Relaxed structures: GaAl2As3

Biaxial strain was applied to GaAl2As3 in the (0001) plane. Positive strain is tensile. Indices refer to the conventional cell of the ordered crystal (P3m1). On the cubic axes of the simpler crystal in which Al and Ga aren't told apart, (0001) is of the type {111}. The atoms and the rest of the lattice relaxed, so that the only stress is the imposed one.

GaAl2As3 (P3m1), relaxed in HSE06 (VASP):
{"group": "P3m1", "cell": {"a": 4.014, "c": 19.659}, "sites": [["Al", "1a", 0, 0, 0], ["Al", "1b", "1/3", "2/3", 0.1667], ["Al", "1c", "2/3", "1/3", 0.3334], ["Al", "1c", "2/3", "1/3", 0.8334], ["As", "1a", 0, 0, 0.3748], ["As", "1a", 0, 0, 0.875], ["As", "1b", "1/3", "2/3", 0.0416], ["As", "1b", "1/3", "2/3", 0.5417], ["As", "1c", "2/3", "1/3", 0.2083], ["As", "1c", "2/3", "1/3", 0.7085], ["Ga", "1a", 0, 0, 0.5], ["Ga", "1b", "1/3", "2/3", 0.6666]]}

GaAl2As3 (P3m1), relaxed in PBEsol (GPAW):
{"group": "P3m1", "cell": {"a": 4.022, "c": 19.693}, "sites": [["Al", "1a", 0, 0, 0.0001], ["Al", "1b", "1/3", "2/3", 0.1667], ["Al", "1c", "2/3", "1/3", 0.3334], ["Al", "1c", "2/3", "1/3", 0.8335], ["As", "1a", 0, 0, 0.3746], ["As", "1a", 0, 0, 0.875], ["As", "1b", "1/3", "2/3", 0.0416], ["As", "1b", "1/3", "2/3", 0.5416], ["As", "1c", "2/3", "1/3", 0.2083], ["As", "1c", "2/3", "1/3", 0.7086], ["Ga", "1a", 0, 0, 0.4999], ["Ga", "1b", "1/3", "2/3", 0.6666]]}

GaAl2As3 (P3m1), +1.2% biaxial strain in the (0001) plane, relaxed in HSE06 (VASP):
{"group": "P3m1", "cell": {"a": 4.061, "c": 19.545}, "sites": [["Al", "1a", 0, 0, 0.0004], ["Al", "1b", "1/3", "2/3", 0.167], ["Al", "1c", "2/3", "1/3", 0.3337], ["Al", "1c", "2/3", "1/3", 0.834], ["As", "1a", 0, 0, 0.3742], ["As", "1a", 0, 0, 0.8746], ["As", "1b", "1/3", "2/3", 0.0412], ["As", "1b", "1/3", "2/3", 0.5413], ["As", "1c", "2/3", "1/3", 0.2078], ["As", "1c", "2/3", "1/3", 0.7083], ["Ga", "1a", 0, 0, 0.5003], ["Ga", "1b", "1/3", "2/3", 0.6671]]}

GaAl2As3 (P3m1), +1.2% biaxial strain in the (0001) plane, relaxed in PBEsol (GPAW):
{"group": "P3m1", "cell": {"a": 4.07, "c": 19.57}, "sites": [["Al", "1a", 0, 0, 0.0005], ["Al", "1b", "1/3", "2/3", 0.1671], ["Al", "1c", "2/3", "1/3", 0.3338], ["Al", "1c", "2/3", "1/3", 0.8341], ["As", "1a", 0, 0, 0.3741], ["As", "1a", 0, 0, 0.8746], ["As", "1b", "1/3", "2/3", 0.0412], ["As", "1b", "1/3", "2/3", 0.5413], ["As", "1c", "2/3", "1/3", 0.2078], ["As", "1c", "2/3", "1/3", 0.7083], ["Ga", "1a", 0, 0, 0.5003], ["Ga", "1b", "1/3", "2/3", 0.6671]]}

GaAl2As3 (P3m1), +1.2% biaxial strain in the (0001) plane, relaxed in r2SCAN (VASP):
{"group": "P3m1", "cell": {"a": 4.06, "c": 19.542}, "sites": [["Al", "1a", 0, 0, 0.0004], ["Al", "1b", "1/3", "2/3", 0.1671], ["Al", "1c", "2/3", "1/3", 0.334], ["Al", "1c", "2/3", "1/3", 0.8338], ["As", "1a", 0, 0, 0.3744], ["As", "1a", 0, 0, 0.8745], ["As", "1b", "1/3", "2/3", 0.0412], ["As", "1b", "1/3", "2/3", 0.5413], ["As", "1c", "2/3", "1/3", 0.208], ["As", "1c", "2/3", "1/3", 0.7081], ["Ga", "1a", 0, 0, 0.5004], ["Ga", "1b", "1/3", "2/3", 0.6669]]}

GaAl2As3 (P3m1), +2.4% biaxial strain in the (0001) plane, relaxed in HSE06 (VASP):
{"group": "P3m1", "cell": {"a": 4.109, "c": 19.453}, "sites": [["Al", "1a", 0, 0, 0.0008], ["Al", "1b", "1/3", "2/3", 0.1674], ["Al", "1c", "2/3", "1/3", 0.334], ["Al", "1c", "2/3", "1/3", 0.8344], ["As", "1a", 0, 0, 0.3738], ["As", "1a", 0, 0, 0.8743], ["As", "1b", "1/3", "2/3", 0.0409], ["As", "1b", "1/3", "2/3", 0.541], ["As", "1c", "2/3", "1/3", 0.2074], ["As", "1c", "2/3", "1/3", 0.708], ["Ga", "1a", 0, 0, 0.5006], ["Ga", "1b", "1/3", "2/3", 0.6675]]}

GaAl2As3 (P3m1), +2.4% biaxial strain in the (0001) plane, relaxed in PBEsol (GPAW):
{"group": "P3m1", "cell": {"a": 4.118, "c": 19.453}, "sites": [["Al", "1a", 0, 0, 0.0009], ["Al", "1b", "1/3", "2/3", 0.1674], ["Al", "1c", "2/3", "1/3", 0.3341], ["Al", "1c", "2/3", "1/3", 0.8345], ["As", "1a", 0, 0, 0.3736], ["As", "1a", 0, 0, 0.8742], ["As", "1b", "1/3", "2/3", 0.0407], ["As", "1b", "1/3", "2/3", 0.5409], ["As", "1c", "2/3", "1/3", 0.2073], ["As", "1c", "2/3", "1/3", 0.708], ["Ga", "1a", 0, 0, 0.5007], ["Ga", "1b", "1/3", "2/3", 0.6676]]}

GaAl2As3 (P3m1), +2.4% biaxial strain in the (0001) plane, relaxed in r2SCAN (VASP):
{"group": "P3m1", "cell": {"a": 4.109, "c": 19.44}, "sites": [["Al", "1a", 0, 0, 0.0007], ["Al", "1b", "1/3", "2/3", 0.1674], ["Al", "1c", "2/3", "1/3", 0.3342], ["Al", "1c", "2/3", "1/3", 0.8342], ["As", "1a", 0, 0, 0.374], ["As", "1a", 0, 0, 0.8741], ["As", "1b", "1/3", "2/3", 0.0408], ["As", "1b", "1/3", "2/3", 0.5411], ["As", "1c", "2/3", "1/3", 0.2075], ["As", "1c", "2/3", "1/3", 0.7079], ["Ga", "1a", 0, 0, 0.5008], ["Ga", "1b", "1/3", "2/3", 0.6674]]}

GaAl2As3 (P3m1), +3.6% biaxial strain in the (0001) plane, relaxed in HSE06 (VASP):
{"group": "P3m1", "cell": {"a": 4.157, "c": 19.327}, "sites": [["Al", "1a", 0, 0, 0.0012], ["Al", "1b", "1/3", "2/3", 0.1677], ["Al", "1c", "2/3", "1/3", 0.3343], ["Al", "1c", "2/3", "1/3", 0.8348], ["As", "1a", 0, 0, 0.3733], ["As", "1a", 0, 0, 0.8739], ["As", "1b", "1/3", "2/3", 0.0404], ["As", "1b", "1/3", "2/3", 0.5407], ["As", "1c", "2/3", "1/3", 0.207], ["As", "1c", "2/3", "1/3", 0.7078], ["Ga", "1a", 0, 0, 0.501], ["Ga", "1b", "1/3", "2/3", 0.6679]]}

GaAl2As3 (P3m1), +3.6% biaxial strain in the (0001) plane, relaxed in PBEsol (GPAW):
{"group": "P3m1", "cell": {"a": 4.166, "c": 19.341}, "sites": [["Al", "1a", 0, 0, 0.0013], ["Al", "1b", "1/3", "2/3", 0.1678], ["Al", "1c", "2/3", "1/3", 0.3344], ["Al", "1c", "2/3", "1/3", 0.835], ["As", "1a", 0, 0, 0.3731], ["As", "1a", 0, 0, 0.8738], ["As", "1b", "1/3", "2/3", 0.0403], ["As", "1b", "1/3", "2/3", 0.5406], ["As", "1c", "2/3", "1/3", 0.2068], ["As", "1c", "2/3", "1/3", 0.7077], ["Ga", "1a", 0, 0, 0.5011], ["Ga", "1b", "1/3", "2/3", 0.6681]]}

GaAl2As3 (P3m1), +3.6% biaxial strain in the (0001) plane, relaxed in r2SCAN (VASP):
{"group": "P3m1", "cell": {"a": 4.157, "c": 19.342}, "sites": [["Al", "1a", 0, 0, 0.001], ["Al", "1b", "1/3", "2/3", 0.1676], ["Al", "1c", "2/3", "1/3", 0.3345], ["Al", "1c", "2/3", "1/3", 0.8347], ["As", "1a", 0, 0, 0.3735], ["As", "1a", 0, 0, 0.8737], ["As", "1b", "1/3", "2/3", 0.0404], ["As", "1b", "1/3", "2/3", 0.5409], ["As", "1c", "2/3", "1/3", 0.2071], ["As", "1c", "2/3", "1/3", 0.7077], ["Ga", "1a", 0, 0, 0.5011], ["Ga", "1b", "1/3", "2/3", 0.6679]]}

GaAl2As3 (P3m1), +3.6% biaxial strain in the (0001) plane, other dimensions held, relaxed in HSE06 (VASP):
{"group": "P3m1", "cell": {"a": 4.157, "c": 19.654}, "sites": [["Al", "1a", 0, 0, 0.0008], ["Al", "1b", "1/3", "2/3", 0.1673], ["Al", "1c", "2/3", "1/3", 0.3339], ["Al", "1c", "2/3", "1/3", 0.8344], ["As", "1a", 0, 0, 0.3738], ["As", "1a", 0, 0, 0.8744], ["As", "1b", "1/3", "2/3", 0.0409], ["As", "1b", "1/3", "2/3", 0.5411], ["As", "1c", "2/3", "1/3", 0.2074], ["As", "1c", "2/3", "1/3", 0.7081], ["Ga", "1a", 0, 0, 0.5005], ["Ga", "1b", "1/3", "2/3", 0.6675]]}

GaAl2As3 (P3m1), +3.6% biaxial strain in the (0001) plane, other dimensions held, relaxed in PBEsol (GPAW):
{"group": "P3m1", "cell": {"a": 4.166, "c": 19.693}, "sites": [["Al", "1a", 0, 0, 0.0008], ["Al", "1b", "1/3", "2/3", 0.1673], ["Al", "1c", "2/3", "1/3", 0.334], ["Al", "1c", "2/3", "1/3", 0.8344], ["As", "1a", 0, 0, 0.3737], ["As", "1a", 0, 0, 0.8743], ["As", "1b", "1/3", "2/3", 0.0408], ["As", "1b", "1/3", "2/3", 0.541], ["As", "1c", "2/3", "1/3", 0.2074], ["As", "1c", "2/3", "1/3", 0.7081], ["Ga", "1a", 0, 0, 0.5006], ["Ga", "1b", "1/3", "2/3", 0.6675]]}

GaAl2As3 (P3m1), +3.6% biaxial strain in the (0001) plane, other dimensions held, relaxed in r2SCAN (VASP):
{"group": "P3m1", "cell": {"a": 4.157, "c": 19.652}, "sites": [["Al", "1a", 0, 0, 0.0007], ["Al", "1b", "1/3", "2/3", 0.1673], ["Al", "1c", "2/3", "1/3", 0.3341], ["Al", "1c", "2/3", "1/3", 0.8342], ["As", "1a", 0, 0, 0.3739], ["As", "1a", 0, 0, 0.8742], ["As", "1b", "1/3", "2/3", 0.0409], ["As", "1b", "1/3", "2/3", 0.5411], ["As", "1c", "2/3", "1/3", 0.2076], ["As", "1c", "2/3", "1/3", 0.708], ["Ga", "1a", 0, 0, 0.5007], ["Ga", "1b", "1/3", "2/3", 0.6673]]}
